Relaxed structures: ZrTiSi4

Films of ZrTiSi4 with (010) faces were cut to different thicknesses. Each has the bulk's composition, and bare surfaces. Indices refer to the conventional cell of the ordered crystal (Amm2). The in-plane lattice was held at the bulk's, and all atoms relaxed.

ZrTiSi4 (Amm2), relaxed in LDA (VASP):
{"group": "Amm2", "cell": {"a": 3.591, "b": 3.572, "c": 13.954}, "sites": [["Si", "2a", 0, 0, 0.2429], ["Si", "2a", 0, 0, 0.5651], ["Si", "2b", 0.5, 0, 0.4523], ["Si", "2b", 0.5, 0, 0.7431], ["Ti", "2b", 0.5, 0, 0.1022], ["Zr", "2a", 0, 0, 0.8944]]}

The (010) surface of ZrTiSi4 (Amm2), 3.6 Å film, relaxed in LDA (VASP):
12
Lattice="13.9537 0 0 0 3.5905 0 0 0 14.7858" pbc="T T F"
Si 13.171 0 5.975
Si 0.756 1.795 6.026
Si 10.288 1.795 6.528
Si 3.776 0 6.82
Zr 8.281 0 6.924
Ti 5.589 1.795 7.206
Ti 12.566 1.795 7.58
Zr 1.304 0 7.862
Si 10.753 0 7.966
Si 3.311 1.795 8.258
Si 6.194 0 8.811
Si 7.733 1.795 8.759

The (010) surface of ZrTiSi4 (Amm2), 5.4 Å film, relaxed in LDA (VASP):
18
Lattice="13.9537 0 0 0 3.5905 0 0 0 16.5716" pbc="T T F"
Si 12.866 0 6.366
Si 0.463 1.795 6.445
Zr 8.447 0 6.489
Si 3.805 0 6.571
Ti 5.661 1.795 6.636
Si 10.546 1.795 6.559
Zr 1.471 0 8.286
Si 6.109 0 8.286
Si 10.522 0 8.286
Si 3.63 1.795 8.286
Si 7.785 1.795 8.286
Ti 12.494 1.795 8.286
Ti 5.661 1.795 9.935
Si 3.805 0 10
Si 10.546 1.795 10.012
Zr 8.447 0 10.083
Si 0.463 1.795 10.126
Si 12.866 0 10.206

The (010) surface of ZrTiSi4 (Amm2), 7.1 Å film, relaxed in LDA (VASP):
24
Lattice="13.9537 0 0 0 3.5905 0 0 0 18.3574" pbc="T T F"
Si 0.349 1.795 6.234
Si 3.755 0 6.48
Si 12.78 0 6.455
Zr 8.546 0 6.583
Ti 5.633 1.795 6.615
Si 10.655 1.795 6.677
Zr 1.369 0 8.117
Si 3.553 1.795 8.122
Si 6.162 0 8.229
Si 7.79 1.795 8.324
Si 10.583 0 8.399
Ti 12.547 1.795 8.46
Ti 5.57 1.795 9.897
Si 3.606 0 9.958
Si 0.813 1.795 10.033
Si 13.139 0 10.129
Zr 8.346 0 10.24
Si 10.53 1.795 10.235
Si 3.678 1.795 11.68
Ti 12.61 1.795 11.743
Zr 1.569 0 11.775
Si 5.803 0 11.902
Si 10.732 0 11.878
Si 7.326 1.795 12.123
